Magnetic moments of Hg4CrGaO7 (P63/mmc)

The starting structure is that of Zn4InGaO7 (P63/mmc), with In replaced by Cr, and Zn replaced by Hg.

Method
VASP relaxed the atoms and the lattice in PBE+U, with PBE PAW potentials (O, Cr_pv, Ga_d, Hg), a 520 eV cutoff, Gaussian smearing of 0.05 eV, U = 3.7 eV on Cr d and 8×8×1 k-points along the computed cell's own vectors. r2SCAN was run once at that geometry, with no U, from the same starting spins. Its potential for Cr has the 3p shell in the core. The spins are collinear and spin–orbit coupling is left out, so no moment has an orbital part. An atom's moment is the part within a sphere round it, so the atoms' moments needn't add up to the cell's. In a test, such moments on V to Ni lay typically 0.2 to 0.4 μB from measured ordered moments. In a test, a search of spin orders like the one below ended with antiparallel spins for three in four known antiferromagnets, and with parallel ones for seven in eight ferromagnets.

Computing times, on virtual CPUs of a shared Intel Xeon server
Method | k-points | Work | Runs | Total CPU time
PBE+U (VASP) | 8×8×1 | 1 cell of 26 atoms, relaxed | 4 | 9.5 h
r2SCAN (VASP) | 8×8×1 | 1 cell of 26 atoms, fixed geometry | 1 | 5.2 h
A total includes any relaxation, mostly from another method's geometry, and further runs for band edges, spin states, other properties or references, whose cells and meshes can differ.

In a metal, r2SCAN tends to overstate moments. The PBE+U formation energy is against the pure elements, each relaxed by the same method but with no U on Cr. It includes the fitted corrections of Wang et al. (2021) that the Materials Project uses: −0.687 eV for each O and −1.999 eV for each Cr. In a test on known compounds, such values lay typically 0.05 eV per atom from measured enthalpies, and over 0.18 in one case of ten. It doesn't show whether the crystal is stable against other compounds.

Results
Property | Method and value
Net spin moment of the 26-atom cell | PBE+U gives 5.96 μB, r2SCAN gives 6.00 μB
Formation energy | PBE+U gives −1.083 eV/atom
Volume | PBE+U gives 14.82 Å³ per atom

In PBE+U the state given has parallel spins, and no gap or one of under 0.1 eV. Its spins started with sizes of 4 μB on Cr. The crystal was first relaxed from a start with parallel spins, and one other pattern of signs was then tried at that geometry. The first state is the one given. The other had antiparallel spins that cancel, and lay within 1 meV per atom of Cr of it, above or below. So small a difference leaves the true order open. The relaxation kept the symmetry of the atoms and their starting spins. Any distortions of under 0.02 Å were then averaged out.

Structure
The crystal is hexagonal, P63/mmc (No. 194), with a = 3.397 Å, c = 38.553 Å. These and the sites are of the conventional cell, and the computed one has 26 atoms.

Element | Site | Position | Spin moment in PBE+U (μB) | Spin moment in r2SCAN (μB)
O | 4f | 2/3, 1/3, 0.0226 | −0.10 | −0.08
O | 4e | 0, 0, 0.1114 | 0.00 | 0.00
O | 4f | 2/3, 1/3, 0.1985 | 0.00 | 0.00
O | 2b | 0, 0, 1/4 | 0.00 | 0.00
Cr | 2a | 0, 0, 0 | 3.09 | 3.05
Ga | 2d | 2/3, 1/3, 1/4 | 0.00 | 0.00
Hg | 4f | 2/3, 1/3, 0.0815 | 0.00 | 0.00
Hg | 4e | 0, 0, 0.1691 | 0.00 | 0.00